Relaxed structures: ScYN2

The outermost plane of Sc on both faces of a (11-20) film of ScYN2 was replaced by Al, Ga or Bi. The film has 16 atoms in its cell. They relaxed, at the in-plane lattice that an earlier step gave it.

A (11-20) film of ScYN2, about 8 Å thick, relaxed in PBEsol (VASP):
16
Lattice="4.7418 0 0 0 6.6338 0 0 0 18.7521" pbc="T T F"
Y 2.635 3.292 6.418
N 2.793 5.458 6.526
N 0.303 3.408 6.677
Sc 0.189 5.434 6.677
Y 2.613 0.019 8.417
Sc 0.213 2.253 8.414
N 2.735 2.256 8.351
N 0.279 6.627 8.437
N 0.279 3.31 10.315
Y 2.613 3.336 10.335
Sc 0.213 5.569 10.338
N 2.735 5.573 10.401
N 0.303 0.091 12.076
Sc 0.189 2.117 12.075
N 2.793 2.141 12.226
Y 2.635 6.609 12.334

A (11-20) film of ScYN2, about 8 Å thick, relaxed in PBE (SIESTA):
16
Lattice="4.7418 0 0 0 6.6338 0 0 0 18.7521" pbc="T T F"
Y 2.64 3.281 6.359
N 2.779 5.474 6.444
N 0.3 3.401 6.618
Sc 0.197 5.443 6.611
N 2.719 2.263 8.332
Y 2.62 0.004 8.39
Sc 0.225 2.264 8.392
N 0.279 6.617 8.413
N 0.279 3.3 10.339
Y 2.62 3.321 10.362
Sc 0.225 5.581 10.36
N 2.719 5.58 10.42
N 0.3 0.084 12.134
Sc 0.197 2.126 12.141
N 2.779 2.158 12.308
Y 2.64 6.598 12.393

A (11-20) film of ScYN2, about 8 Å thick, with Al for the outermost Sc, relaxed in PBEsol (VASP):
16
Lattice="4.7418 0 0 0 6.6338 0 0 0 18.9037" pbc="T T F"
Y 2.611 3.391 6.493
N 2.963 5.481 6.69
N 0.368 3.501 6.858
Al 4.735 5.279 7.163
N 2.75 2.26 8.404
Y 2.582 0.031 8.496
Sc 0.201 2.242 8.466
N 0.291 6.563 8.523
N 0.291 3.246 10.381
Y 2.582 3.348 10.408
Sc 0.201 5.558 10.438
N 2.75 5.577 10.5
Al 4.735 1.962 11.741
N 0.368 0.184 12.045
N 2.963 2.164 12.214
Y 2.611 0.074 12.411

A (11-20) film of ScYN2, about 8 Å thick, with Al for the outermost Sc, relaxed in PBE (SIESTA):
16
Lattice="4.7418 0 0 0 6.6338 0 0 0 18.9037" pbc="T T F"
Y 2.617 3.38 6.433
N 2.953 5.498 6.611
N 0.362 3.485 6.797
Al 0.002 5.289 7.096
Sc 0.209 2.252 8.447
N 2.739 2.265 8.387
Y 2.588 0.018 8.469
N 0.29 6.559 8.505
N 0.29 3.242 10.399
Y 2.588 3.335 10.435
Sc 0.209 5.569 10.457
N 2.739 5.582 10.517
Al 0.002 1.972 11.807
N 0.362 0.169 12.107
N 2.953 2.181 12.292
Y 2.617 0.063 12.471

A (11-20) film of ScYN2, about 8 Å thick, with Ga for the outermost Sc, relaxed in PBEsol (VASP):
16
Lattice="4.7418 0 0 0 6.6338 0 0 0 18.9037" pbc="T T F"
Y 2.623 3.389 6.468
N 2.932 5.487 6.675
N 0.363 3.443 6.794
Ga 0.007 5.264 7.173
N 2.743 2.271 8.396
Y 2.589 0.035 8.492
Sc 0.208 2.244 8.451
N 0.294 6.613 8.565
N 0.294 3.296 10.338
Y 2.589 3.352 10.412
Sc 0.208 5.561 10.452
N 2.743 5.588 10.508
Ga 0.007 1.947 11.73
N 0.363 0.126 12.109
N 2.932 2.17 12.229
Y 2.623 0.072 12.436

A (11-20) film of ScYN2, about 8 Å thick, with Ga for the outermost Sc, relaxed in PBE (SIESTA):
16
Lattice="4.7418 0 0 0 6.6338 0 0 0 18.9037" pbc="T T F"
Y 2.629 3.368 6.4
N 2.91 5.502 6.589
N 0.353 3.409 6.71
Ga 0.028 5.282 7.077
Sc 0.222 2.26 8.431
N 2.727 2.28 8.377
Y 2.598 0.024 8.464
N 0.293 6.622 8.555
N 0.293 3.305 10.349
Y 2.598 3.341 10.44
Sc 0.222 5.577 10.473
N 2.727 5.597 10.527
Ga 0.028 1.965 11.827
N 0.353 0.092 12.194
N 2.91 2.185 12.315
Y 2.629 0.051 12.503

A (11-20) film of ScYN2, about 8 Å thick, with Bi for the outermost Sc, relaxed in PBEsol (VASP):
16
Lattice="4.7418 0 0 0 6.6338 0 0 0 18.9037" pbc="T T F"
Bi 0.283 5.56 6.444
Y 2.655 3.257 6.469
N 2.658 5.407 6.641
N 0.285 3.31 6.652
N 2.662 2.258 8.414
Sc 0.28 2.265 8.469
Y 2.654 6.627 8.494
N 0.284 0.062 8.564
N 0.284 3.379 10.34
Y 2.654 3.31 10.409
Sc 0.28 5.582 10.435
N 2.662 5.575 10.49
N 2.658 2.09 12.263
N 0.285 6.627 12.252
Y 2.655 6.574 12.435
Bi 0.283 2.243 12.459

A (11-20) film of ScYN2, about 8 Å thick, with Bi for the outermost Sc, relaxed in PBE (SIESTA):
16
Lattice="4.7418 0 0 0 6.6338 0 0 0 18.9037" pbc="T T F"
Bi 0.285 5.579 6.334
Y 2.656 3.232 6.395
N 0.284 3.248 6.53
N 2.654 5.416 6.571
Sc 0.286 2.287 8.433
N 2.653 2.276 8.384
Y 2.656 6.617 8.478
N 0.284 0.092 8.577
N 0.284 3.409 10.327
Y 2.656 3.3 10.426
Sc 0.286 5.604 10.471
N 2.653 5.592 10.52
N 2.654 2.099 12.332
N 0.284 6.565 12.374
Y 2.656 6.549 12.509
Bi 0.285 2.262 12.569
